Trigonal Sn2Si5C from first principles

The starting structure is that of Si (P6_3/mmc), with 1/8 of the Si replaced by C and 1/4 of the Si replaced by Sn in one ordered arrangement.

The geometry is from r2SCAN (VASP, 520 eV cutoff) under symmetry constraints. Single-point runs followed with the hybrid HSE06 (VASP). Values from the machine-learned potential MACE-MPA-0 follow a separate relaxation.

Computing times, on virtual CPUs of a shared AMD EPYC server
Method | k-points | One run
r2SCAN (VASP) | 11×11×3 | not given
r2SCAN (GPAW) | 11×11×3 | 4.8 min on 4 CPUs
v2-sregTM (VASP) | 11×11×3 | not given
HSE06 (VASP) | 12×12×4 | not given
MACE-MPA-0 | n/a | under 1 s on 1 CPU
One run is the wall time to compute the 8-atom cell from scratch, at fixed geometry with those k-points, plus any analysis of its bands, orbitals and charges, which differs between methods. HSE06 (VASP) takes its exact exchange from every second k-point along each axis.

A machine-learned potential finds that this structure, once disturbed, distorts and gains at least 156 meV per atom. The formation energy's elemental references include diamond-cubic C. HSE06 tends to make a metal's bands too wide and its moments too large, so a GGA is often nearer to measurement. The density of states is a broadened average over interpolated bands, and can be 20% or more from the value at the Fermi level itself.

The crystal is trigonal (P3m1). Its primitive cell in extended XYZ format, in Å:
8
Lattice="3.8538 0 0 -1.9269 3.3375 0 0 0 12.9813" pbc="T T T"
C 0 2.225 2.834
Si 0 2.225 0.932
Si 1.927 1.112 3.357
Si 1.927 1.112 5.696
Si 1.927 1.112 10.161
Si 0 2.225 9.395
Sn 0 2.225 6.8
Sn 1.927 1.112 12.75

Property | r2SCAN | HSE06 | MACE-MPA-0
Formation energy (eV/atom) | 0.496 | n/a | 0.394
Volume per atom (Å³) | 20.87 | n/a | 20.84
Bulk modulus (GPa) | n/a | n/a | 65
Density of states at E_F (states/eV per atom) | 0.23 | 0.15 | n/a

It has no band gap in r2SCAN, and the states at the Fermi level are mainly Si p and Sn p. It has none in HSE06 either.

At 0 K, MACE-MPA-0 finds no imaginary vibration in a supercell of 32 atoms. In r2SCAN it is unstable against its elements.